Relaxed structures: MoSn2S2Se4

Hydrostatic pressure was applied to MoSn2S2Se4. The atoms and the lattice relaxed at each pressure.

MoSn2S2Se4 (P3m1), unstable to distortion according to a learned potential, relaxed in rev-vdW-DF2 (VASP):
{"group": "P3m1", "cell": {"a": 3.651, "c": 17.995}, "sites": [["Mo", "1a", 0, 0, 0.0034], ["S", "1c", "2/3", "1/3", 0.2403], ["S", "1c", "2/3", "1/3", 0.5829], ["Se", "1b", "1/3", "2/3", 0.0884], ["Se", "1b", "1/3", "2/3", 0.4165], ["Se", "1b", "1/3", "2/3", 0.7593], ["Se", "1c", "2/3", "1/3", 0.9182], ["Sn", "1a", 0, 0, 0.3243], ["Sn", "1a", 0, 0, 0.6667]]}

MoSn2S2Se4 (P3m1), at 1.5 GPa, relaxed in r2SCAN+rVV10 (VASP):
{"group": "P3m1", "cell": {"a": 3.618, "c": 17.735}, "sites": [["Mo", "1a", 0, 0, 0.0032], ["S", "1c", "2/3", "1/3", 0.2419], ["S", "1c", "2/3", "1/3", 0.582], ["Se", "1b", "1/3", "2/3", 0.0889], ["Se", "1b", "1/3", "2/3", 0.4176], ["Se", "1b", "1/3", "2/3", 0.7578], ["Se", "1c", "2/3", "1/3", 0.9173], ["Sn", "1a", 0, 0, 0.3256], ["Sn", "1a", 0, 0, 0.6656]]}

MoSn2S2Se4 (P3m1), at 1.5 GPa, relaxed in rev-vdW-DF2 (VASP):
{"group": "P3m1", "cell": {"a": 3.629, "c": 17.511}, "sites": [["Mo", "1a", 0, 0, 0.0034], ["S", "1c", "2/3", "1/3", 0.2385], ["S", "1c", "2/3", "1/3", 0.5798], ["Se", "1b", "1/3", "2/3", 0.091], ["Se", "1b", "1/3", "2/3", 0.4197], ["Se", "1b", "1/3", "2/3", 0.7612], ["Se", "1c", "2/3", "1/3", 0.9157], ["Sn", "1a", 0, 0, 0.3249], ["Sn", "1a", 0, 0, 0.666]]}

MoSn2S2Se4 (P3m1), at 3 GPa, relaxed in r2SCAN+rVV10 (VASP):
{"group": "P3m1", "cell": {"a": 3.6, "c": 17.385}, "sites": [["Mo", "1a", 0, 0, 0.0032], ["S", "1c", "2/3", "1/3", 0.2403], ["S", "1c", "2/3", "1/3", 0.58], ["Se", "1b", "1/3", "2/3", 0.0908], ["Se", "1b", "1/3", "2/3", 0.4196], ["Se", "1b", "1/3", "2/3", 0.7594], ["Se", "1c", "2/3", "1/3", 0.9155], ["Sn", "1a", 0, 0, 0.3257], ["Sn", "1a", 0, 0, 0.6654]]}

MoSn2S2Se4 (P3m1), at 3 GPa, relaxed in rev-vdW-DF2 (VASP):
{"group": "P3m1", "cell": {"a": 3.609, "c": 17.188}, "sites": [["Mo", "1a", 0, 0, 0.0034], ["S", "1c", "2/3", "1/3", 0.2372], ["S", "1c", "2/3", "1/3", 0.5777], ["Se", "1b", "1/3", "2/3", 0.0927], ["Se", "1b", "1/3", "2/3", 0.4218], ["Se", "1b", "1/3", "2/3", 0.7625], ["Se", "1c", "2/3", "1/3", 0.9139], ["Sn", "1a", 0, 0, 0.3252], ["Sn", "1a", 0, 0, 0.6655]]}

MoSn2S2Se4 (P3m1), at 4.5 GPa, relaxed in r2SCAN+rVV10 (VASP):
{"group": "P3m1", "cell": {"a": 3.584, "c": 17.124}, "sites": [["Mo", "1a", 0, 0, 0.0033], ["S", "1c", "2/3", "1/3", 0.2391], ["S", "1c", "2/3", "1/3", 0.5785], ["Se", "1b", "1/3", "2/3", 0.0922], ["Se", "1b", "1/3", "2/3", 0.4211], ["Se", "1b", "1/3", "2/3", 0.7607], ["Se", "1c", "2/3", "1/3", 0.9141], ["Sn", "1a", 0, 0, 0.3258], ["Sn", "1a", 0, 0, 0.6652]]}

MoSn2S2Se4 (P3m1), at 4.5 GPa, relaxed in rev-vdW-DF2 (VASP):
{"group": "P3m1", "cell": {"a": 3.59, "c": 16.949}, "sites": [["Mo", "1a", 0, 0, 0.0035], ["S", "1c", "2/3", "1/3", 0.2362], ["S", "1c", "2/3", "1/3", 0.576], ["Se", "1b", "1/3", "2/3", 0.0942], ["Se", "1b", "1/3", "2/3", 0.4234], ["Se", "1b", "1/3", "2/3", 0.7636], ["Se", "1c", "2/3", "1/3", 0.9125], ["Sn", "1a", 0, 0, 0.3254], ["Sn", "1a", 0, 0, 0.6652]]}

MoSn2S2Se4 (P3m1), at 6 GPa, relaxed in r2SCAN+rVV10 (VASP):
{"group": "P3m1", "cell": {"a": 3.568, "c": 16.915}, "sites": [["Mo", "1a", 0, 0, 0.0033], ["S", "1c", "2/3", "1/3", 0.2381], ["S", "1c", "2/3", "1/3", 0.5773], ["Se", "1b", "1/3", "2/3", 0.0934], ["Se", "1b", "1/3", "2/3", 0.4223], ["Se", "1b", "1/3", "2/3", 0.7617], ["Se", "1c", "2/3", "1/3", 0.913], ["Sn", "1a", 0, 0, 0.3259], ["Sn", "1a", 0, 0, 0.665]]}

MoSn2S2Se4 (P3m1), at 6 GPa, relaxed in rev-vdW-DF2 (VASP):
{"group": "P3m1", "cell": {"a": 3.573, "c": 16.761}, "sites": [["Mo", "1a", 0, 0, 0.0035], ["S", "1c", "2/3", "1/3", 0.2353], ["S", "1c", "2/3", "1/3", 0.5747], ["Se", "1b", "1/3", "2/3", 0.0954], ["Se", "1b", "1/3", "2/3", 0.4247], ["Se", "1b", "1/3", "2/3", 0.7645], ["Se", "1c", "2/3", "1/3", 0.9114], ["Sn", "1a", 0, 0, 0.3256], ["Sn", "1a", 0, 0, 0.665]]}
